Relaxed structures: Cu2CdSnSe4

In Cu2CdSnSe4, every Cu atom was replaced by Li, Ag or Au. Each began in the structure of Cu2CdSnSe4, and the atoms and the lattice relaxed within its symmetry.

Li2CdSnSe4 (I-42m), relaxed in PBEsol (VASP):
{"group": "I-42m", "cell": {"a": 5.894, "c": 11.786}, "sites": [["Cd", "2a", 0, 0, 0], ["Li", "4d", 0, 0.5, 0.25], ["Se", "8i", 0.2422, 0.2422, 0.3682], ["Sn", "2b", 0, 0, 0.5]]}

Ag2CdSnSe4 (I-42m), relaxed in PBEsol (VASP):
{"group": "I-42m", "cell": {"a": 5.986, "c": 12.164}, "sites": [["Ag", "4d", 0, 0.5, 0.25], ["Cd", "2a", 0, 0, 0], ["Se", "8i", 0.2436, 0.2436, 0.3732], ["Sn", "2b", 0, 0, 0.5]]}

Au2CdSnSe4 (I-42m), unstable to distortion according to a learned potential, relaxed in PBEsol (VASP):
{"group": "I-42m", "cell": {"a": 6.027, "c": 11.928}, "sites": [["Au", "4d", 0, 0.5, 0.25], ["Cd", "2a", 0, 0, 0], ["Se", "8i", 0.2452, 0.2452, 0.3698], ["Sn", "2b", 0, 0, 0.5]]}
